Computed properties of In3GaN3As (P3m1)

The starting structure is that of InN (P6_3mc), with 1/4 of the In replaced by Ga and 1/4 of the N replaced by As in one ordered arrangement.

How was it computed?
Our DFT code relaxed the cell in PBEsol, with our DFT code's soft PAW datasets, plane waves to 420 eV, Gaussian smearing of 0.02 eV. A copy was also relaxed with the machine-learned potential PET-OMAD-S and r2SCAN (our DFT code).

Computing times, on virtual CPUs of a shared Intel Xeon (Granite Rapids) server
Method | k-points | One run
PBEsol (our DFT code) | 8×8×2 | 34 s on 1 CPU
r2SCAN (our DFT code) | 8×8×2 | 31 s on 1 CPU
PET-OMAD-S | n/a | under 1 s on 1 CPU
One run is the wall time to compute the 8-atom cell from scratch, at fixed geometry with those k-points, plus any analysis of its bands, orbitals and charges, which differs between methods.

Where are the atoms?
The crystal is trigonal (P3m1). Its primitive cell in JSON:
{"lattice_angstrom": [[0.0, 1.7848, -3.0914], [0.0, 1.7848, 3.0914], [12.3035, 0.0, 0.0]], "species": ["N", "N", "N", "Ga", "As", "In", "In", "In"], "fractional": [[0.6667, 0.3333, 0.4264], [0.3333, 0.6667, 0.1923], [0.6667, 0.3333, 0.9597], [0.3333, 0.6667, 0.464], [0.3333, 0.6667, 0.6673], [0.6667, 0.3333, 0.2473], [0.3333, 0.6667, 0.0165], [0.6667, 0.3333, 0.7864]]}

Ga has 1 As at 2.50 and 3 N at 2.11 Å.

What does the calculation predict?
Method | Formation energy (eV/atom) | Volume per atom (Å³) | Highest TO phonon at Γ (cm⁻¹)
PBEsol | 0.094 | 16.97 | 544
PET-OMAD-S | 0.063 | 16.95 | 553
r2SCAN | 0.014 | 17.13 | 553

It has no band gap in PBEsol.

What is known of its stability?
At 0 K, local-orbital PBEsol in the program SIESTA finds no imaginary vibration at the zone centre. In PBEsol it is unstable against its elements.